Crystal record: InSbSe4 (P2/m)

The starting structure is a calculated one from the Alexandria database (agm003749569).

We optimised the atoms and lattice with plane-wave PBEsol in our DFT code, keeping the symmetry. We then ran the hybrid HSE06 (our DFT code) and the hybrid HSE12s+SOC (our DFT code) on the result.

Computing times, on virtual CPUs of a shared Intel Xeon server
Method | k-points | One run
PBEsol (our DFT code) | 7×9×5 | 62 s on 1 CPU
r2SCAN (VASP) | 7×9×5 | not given
OFR2 (VASP) | 7×9×5 | not given
HSE06 (our DFT code) | 7×9×5 | 84 s on 6 CPUs
HSE12s+SOC (our DFT code) | 7×9×5 | 4.9 min on 16 CPUs
One run is the wall time to compute the 6-atom cell from scratch, at fixed geometry with those k-points, plus any analysis of its bands, orbitals and charges, which differs between methods.

PBEsol: This metal's shear constants change too much with the k-mesh or smearing to give. HSE06 tends to make a metal's bands too wide and its moments too large, so a GGA is often nearer to measurement. HSE12s+SOC tends to make a metal's bands too wide and its moments too large, so a GGA is often nearer to measurement. HSE12s is a refit of the screened hybrid HSE06, with more exact exchange of half the range. The density of states is a broadened average over interpolated bands, and can be 20% or more from the value at the Fermi level itself.

The crystal is monoclinic (P2/m). Its primitive cell in fractional coordinates:
a, b, c = 5.399, 3.904, 6.889 Å; α, β, γ = 90°, 95.26°, 90°
Se 0.2906 0 0.3416
Se 0.7094 0 0.6584
Se 0.3006 0.5 0.8505
Se 0.6994 0.5 0.1495
In 0 0 0
Sb 0 0.5 0.5

Property | Method and value
Formation energy (eV/atom) | PBEsol gives −0.236
Volume per atom (Å³) | PBEsol gives 24.10
Bulk modulus (GPa) | PBEsol gives 50
Density of states at E_F (states/eV per atom) | PBEsol gives 0.51, HSE06 gives 0.38, HSE12s+SOC gives 0.39
Highest phonon at Γ (cm⁻¹) | PBEsol gives 208

It has no band gap in PBEsol, and the states at the Fermi level are mainly Se p. It has none in HSE06 or HSE12s+SOC either. The machine-learned potential SevenNet-0 has no result, as it relaxes the parent to another structure.

At 0 K, PBEsol finds no imaginary vibration at the zone centre.